Crystal record: Ag4Sn2S2TeSe3 (P1)

Ag4Sn2S2TeSe3 was modelled from Ag2SnSSe2 (Cmc21) by replacing 25% of the Se by Te in an ordered pattern.

How was it computed?
The geometry is from r2SCAN (our DFT code, 500 eV cutoff). Single-point runs followed with the hybrid HSE06 (VASP). Values from PBEsol (our DFT code) follow a separate relaxation.

Computing times, on virtual CPUs of a shared AMD EPYC server
Method | k-points | One run
r2SCAN (our DFT code) | 4×4×4 | 3.1 min on 1 CPU
PBEsol (our DFT code) | 4×4×4 | 1.8 min on 1 CPU
HSE06 (VASP) | 2×2×2 | not given
HISS (our DFT code) | 3×3×3 | 1.9 min on 2 CPUs
One run is the wall time to compute the 12-atom cell from scratch, at fixed geometry with those k-points, plus any analysis of its bands, orbitals and charges, which differs between methods. Semilocal runs correct the energies, forces and stresses of HISS (our DFT code) for a coarse k-mesh, and a single run's time leaves them out.

Spin-orbit coupling is left out of the properties listed below, though the crystal holds Te. The formation energy's elemental references include the S8 molecule.

Where are the atoms?
The crystal is triclinic, P1 (No. 1), with a = 6.914 Å, b = 7.400 Å, c = 7.404 Å, α = 119.6°, β = 90.0°, γ = 90.2°. Its sites are S (0.147, 0.006, 0.355), (0.648, 0.005, 0.655); Te (0.625, 0.659, 0.003); Se (0.118, 0.325, 0.986), (0.616, 0.339, 0.351), (0.114, 0.665, 0.648); Ag (0.024, 0.696, 0.013), (0.497, 0.291, 0.991), (0.995, 0.301, 0.314), (0.492, 0.703, 0.674); Sn (0.515, 0.012, 0.344), (0.015, 0.999, 0.666).

What does the calculation predict?
Property | Method and value
Band gap (eV) | r2SCAN gives 0.22, HSE06 gives 0.78, PBEsol gives 0.00
Formation energy (eV/atom) | r2SCAN gives −0.271, PBEsol gives −0.177
Volume per atom (Å³) | r2SCAN gives 27.46, PBEsol gives 26.48
Bulk modulus (GPa) | PBEsol gives 51
Shear modulus (GPa) | PBEsol gives 13

The hybrid HISS in our DFT code disagrees on the band gap, giving 1.28 eV.

What is known of its stability?
At 0 K, r2SCAN finds no imaginary vibration at the zone centre.